Relaxed structures: Cs2NaLaCl6

In Cs2NaLaCl6, every La atom was replaced by Y, In or Lu. Each began in the structure of Cs2NaLaCl6, and the atoms and the lattice relaxed within its symmetry.

Cs2NaLaCl6 (Fm-3m), relaxed in PBE (VASP):
{"group": "Fm-3m", "cell": {"a": 11.151}, "sites": [["Cl", "24e", 0, 0, 0.2489], ["Cs", "8c", 0.25, 0.25, 0.25], ["La", "4a", 0, 0, 0], ["Na", "4b", 0, 0, 0.5]]}

Cs2NaLaCl6 (Fm-3m), relaxed in PBEsol (SIESTA):
{"group": "Fm-3m", "cell": {"a": 10.888}, "sites": [["Cl", "24e", 0, 0, 0.2517], ["Cs", "8c", 0.25, 0.25, 0.25], ["La", "4a", 0, 0, 0], ["Na", "4b", 0, 0, 0.5]]}

Cs2NaYCl6 (Fm-3m), relaxed in PBE (VASP):
{"group": "Fm-3m", "cell": {"a": 10.898}, "sites": [["Cl", "24e", 0, 0, 0.2423], ["Cs", "8c", 0.25, 0.25, 0.25], ["Na", "4b", 0, 0, 0.5], ["Y", "4a", 0, 0, 0]]}

Cs2NaLuCl6 (Fm-3m), relaxed in PBE (VASP):
{"group": "Fm-3m", "cell": {"a": 10.826}, "sites": [["Cl", "24e", 0, 0, 0.2402], ["Cs", "8c", 0.25, 0.25, 0.25], ["Lu", "4a", 0, 0, 0], ["Na", "4b", 0, 0, 0.5]]}

Cs2NaLuCl6 (Fm-3m), relaxed in PBEsol (SIESTA):
{"group": "Fm-3m", "cell": {"a": 10.55}, "sites": [["Cl", "24e", 0, 0, 0.2424], ["Cs", "8c", 0.25, 0.25, 0.25], ["Lu", "4a", 0, 0, 0], ["Na", "4b", 0, 0, 0.5]]}

Cs2NaLuCl6 (Fm-3m), held on the lattice of Cs2NaLaCl6, relaxed in PBE (VASP):
{"group": "Fm-3m", "cell": {"a": 11.151}, "sites": [["Cl", "24e", 0, 0, 0.2356], ["Cs", "8c", 0.25, 0.25, 0.25], ["Lu", "4a", 0, 0, 0], ["Na", "4b", 0, 0, 0.5]]}

Cs2NaLuCl6 (Fm-3m), held on the lattice of Cs2NaLaCl6, relaxed in PBEsol (SIESTA):
{"group": "Fm-3m", "cell": {"a": 10.888}, "sites": [["Cl", "24e", 0, 0, 0.2377], ["Cs", "8c", 0.25, 0.25, 0.25], ["Lu", "4a", 0, 0, 0], ["Na", "4b", 0, 0, 0.5]]}
